Relaxed structures: TaPtSe2Te2

In a sheet of TaPtSe2Te2, every Ta atom was replaced by V, Nb, W or Re. Each began in the structure of TaPtSe2Te2, and the atoms and the in-plane lattice relaxed within its symmetry.

A sheet of TaPtSe2Te2, relaxed in PBEsol (Quantum ESPRESSO):
6
Lattice="3.6357 0 0 0 6.1102 0 0 0 16.702" pbc="T T F"
Se 1.818 5.199 6.465
Se 0 2.066 6.902
Pt 0 5.841 8.146
Ta 1.818 3.434 8.152
Te 1.818 0.969 9.723
Te 0 3.876 10.18

A sheet of VPtSe2Te2, spin-polarized, relaxed in PBEsol (Quantum ESPRESSO):
6
Lattice="3.6055 0 0 0 6.0064 0 0 0 16.6646" pbc="T T F"
Se 1.803 4.987 6.529
Se 0 2.035 6.995
V 1.803 3.343 8.181
Pt 0 5.77 8.168
Te 1.803 1.03 9.684
Te 0 3.857 10.092

A sheet of NbPtSe2Te2, relaxed in PBEsol (Quantum ESPRESSO):
6
Lattice="3.6253 0 0 0 6.1292 0 0 0 16.7424" pbc="T T F"
Se 1.813 5.214 6.52
Se 0 2.029 6.957
Nb 1.813 3.437 8.198
Pt 0 5.866 8.202
Te 1.813 0.983 9.78
Te 0 3.922 10.217

A sheet of WPtSe2Te2, unstable to distortion according to a learned potential, relaxed in PBEsol (Quantum ESPRESSO):
6
Lattice="3.4919 0 0 0 6.4773 0 0 0 16.7269" pbc="T T F"
Se 1.746 5.626 6.689
Se 0 2.48 6.751
W 1.746 3.608 8.106
Pt 0 5.942 8.431
Te 1.746 1.06 9.647
Te 0 3.954 10.205

A sheet of RePtSe2Te2, relaxed in PBEsol (Quantum ESPRESSO) (doubtful):
6
Lattice="3.6699 0 0 0 5.9892 0 0 0 16.7035" pbc="T T F"
Se 1.835 5.04 6.511
Se 0 2.09 7.077
Pt 0 5.748 8.147
Re 1.835 3.36 8.192
Te 1.835 0.983 9.725
Te 0 3.741 10.109

A sheet of VPtSe2Te2, held on the lattice of TaPtSe2Te2, spin-polarized, relaxed in PBEsol (Quantum ESPRESSO):
6
Lattice="3.6366 0 0 0 6.1101 0 0 0 16.702" pbc="T T F"
Se 1.818 5.073 6.544
Se 0 2.06 6.999
V 1.818 3.385 8.162
Pt 0 5.883 8.163
Te 1.818 1.049 9.647
Te 0 3.936 10.052
